Triclinic In5SnSb2AsTe from first principles

In5SnSb2AsTe was modelled from In5SnSb3Te (P1) by replacing 33.3% of the Sb by As in an ordered pattern.

How was it computed?
r2SCAN: meta-GGA DFT (VASP), gave the structure
HSE06: hybrid DFT (VASP), at the r2SCAN geometry
PBEsol: plane-wave DFT (VASP), relaxed for itself
PET-OMat-S: machine-learned potential, relaxed for itself

Computing times, on virtual CPUs of a shared Intel Xeon server
Method | k-points | One run
r2SCAN (VASP) | 5×4×4 | not given
r2SCAN (GPAW) | 5×4×4 | 12 min on 8 CPUs
PBEsol (VASP) | 5×4×4 | not given
TPSS (VASP) | 5×4×4 | not given
SOGGA11-X (VASP) | 3×2×2 | not given
HSE06 (VASP) | 3×2×2 | not given
PET-OMat-S | n/a | under 1 s on 1 CPU
One run is the wall time to compute the 10-atom cell from scratch, at fixed geometry with those k-points, plus any analysis of its bands, orbitals and charges, which differs between methods.

Spin-orbit coupling is left out of the properties listed below, though the crystal holds Sb and Te.

Where are the atoms?
The crystal is triclinic (P1). Its primitive cell in extended XYZ format, in Å:
10
Lattice="6.5031 0.0085 0.0078 3.2599 7.2714 0.0028 3.2567 0.0253 7.2665" pbc="T T T"
In 6.503 0.028 0.023
In 3.225 2.983 1.585
In 6.33 5.803 2.853
In 6.323 1.556 4.166
In 9.839 4.497 5.646
Sn 1.598 0.797 2.154
As 4.844 3.701 3.591
Sb 8.031 6.586 5.002
Sb 8.075 5.119 0.693
Te 8.06 2.307 6.455

What is known of its stability?
At 0 K, PET-OMat-S finds no imaginary vibration in a supercell of 80 atoms.

What does the calculation predict?
Property | r2SCAN | HSE06 | PBEsol | PET-OMat-S
Band gap (eV) | 0.00 | 0.20 | 0.00 | n/a
Formation energy (eV/atom) | −0.260 | n/a | −0.099 | −0.150
Volume per atom (Å³) | 34.32 | n/a | 33.75 | 35.64
Bulk modulus (GPa) | n/a | n/a | n/a | 37

It has no band gap in r2SCAN.